Computed properties of Ge3As2P (C2/m)

The starting structure is a calculated one, made by putting other elements into a structure from the Materials Project or the Crystallography Open Database and relaxing it with the learned potential PET-OMat.

Our DFT code relaxed the cell in r2SCAN+D3(BJ), with our DFT code's soft PAW datasets, plane waves to 500 eV, Gaussian smearing of 0.02 eV. That geometry also served for the hybrid HSE06+D3(BJ) (our DFT code). A copy was also relaxed with rVV10 (our DFT code).

Computing times, on virtual CPUs of a shared AMD EPYC server
Method | k-points | One run
r2SCAN+D3(BJ) (our DFT code) | 7×7×3 | 96 s on 1 CPU
r2SCAN+D3(BJ) (GPAW) | 7×7×3 | not given
rVV10 (our DFT code) | 7×7×3 | 84 s on 1 CPU
r2SCAN+rVV10 (VASP) | 7×7×3 | not given
HSE12s (our DFT code) | 4×4×2 | 79 s on 2 CPUs
HSE06+D3(BJ) (our DFT code) | 4×4×2 | 75 s on 2 CPUs
One run is the wall time to compute the 12-atom cell from scratch, at fixed geometry with those k-points, plus any analysis of its bands, orbitals and charges, which differs between methods. Semilocal runs correct the energies, forces and stresses of HSE12s (our DFT code) and HSE06+D3(BJ) (our DFT code) for a coarse k-mesh, and a single run's time leaves them out.

The formation energy's elemental references include orthorhombic P. The HSE06+D3(BJ) k-mesh is coarse, which can put its gap about 0.05 eV off.

data_Ge3As2P
_symmetry_space_group_name_H-M 'C2/m'
_symmetry_Int_Tables_number 12
_cell_length_a 15.783
_cell_length_b 3.728
_cell_length_c 9.504
_cell_angle_alpha 90
_cell_angle_beta 103.09
_cell_angle_gamma 90
loop_
_atom_site_label
_atom_site_fract_x
_atom_site_fract_y
_atom_site_fract_z
P1 0.3394 0 0.3226
Ge1 0.0683 0 0.0915
Ge2 0.255 0 0.7093
Ge3 0.3702 0 0.5746
As1 0.0331 0 0.333
As2 0.6584 0 0.0431

At 0 K, rVV10 finds no imaginary vibration at the zone centre.

Property | Method and value
Band gap (eV) | r2SCAN+D3(BJ) gives 0.67, HSE06+D3(BJ) gives 0.97, rVV10 gives 0.17
Formation energy (eV/atom) | r2SCAN+D3(BJ) gives −0.042, rVV10 gives −0.025
Volume per atom (Å³) | r2SCAN+D3(BJ) gives 22.70, rVV10 gives 23.74
Bulk modulus (GPa) | rVV10 gives 37

In r2SCAN+D3(BJ) the gap is indirect; the valence edge is mainly As p, P p and Ge p; the conduction edge is mainly As p and Ge s.